Crystal record: HfMoRu2N2 (P4mm)

This crystal was built from ZrMoRu2N2 (P4mm; itself made from TaMoN by substitution) by replacing Zr by Hf.

Method
Structure relaxed by LDA in the program Quantum ESPRESSO. Relaxed separately: PBE (VASP).

Computing times, on virtual CPUs of a shared server
Method | k-points | One run
LDA (Quantum ESPRESSO) | 12×12×4 | 1.8 min on 8 CPUs
PBE (VASP) | 12×12×4 | not given
r2SCAN (VASP) | 12×12×4 | not given
One run is the wall time to compute the 6-atom cell from scratch, at fixed geometry with those k-points, plus any analysis of its bands, orbitals and charges, which differs between methods.

A machine-learned potential finds that this structure, once disturbed, distorts and gains at least 39 meV per atom. The density of states is a broadened average over interpolated bands, and can be 20% or more from the value at the Fermi level itself. The k-mesh alone can make changes of about 3% in the density of states, so its trend here is hardly resolved.

Properties
Property | Method and value
Formation energy (eV/atom) | LDA gives −0.047, PBE gives 0.180
Volume per atom (Å³) | LDA gives 12.10, PBE gives 12.78
Density of states at E_F (states/eV per atom) | LDA gives 0.75, PBE gives 0.81

It has no band gap in LDA, and the states at the Fermi level are mainly Ru d. The machine-learned potential MACE-MPA-0 has no result, as it relaxes the crystal to another structure.

Structure
data_HfMoRu2N2
_symmetry_space_group_name_H-M 'P4mm'
_symmetry_Int_Tables_number 99
_cell_length_a 2.967
_cell_length_b 2.967
_cell_length_c 8.247
_cell_angle_alpha 90
_cell_angle_beta 90
_cell_angle_gamma 90
loop_
_atom_site_label
_atom_site_fract_x
_atom_site_fract_y
_atom_site_fract_z
N1 0 0 0.371
N2 0.5 0.5 0.6191
Hf1 0.5 0.5 0.8752
Mo1 0 0 0.1363
Ru1 0 0 0.6408
Ru2 0.5 0.5 0.3576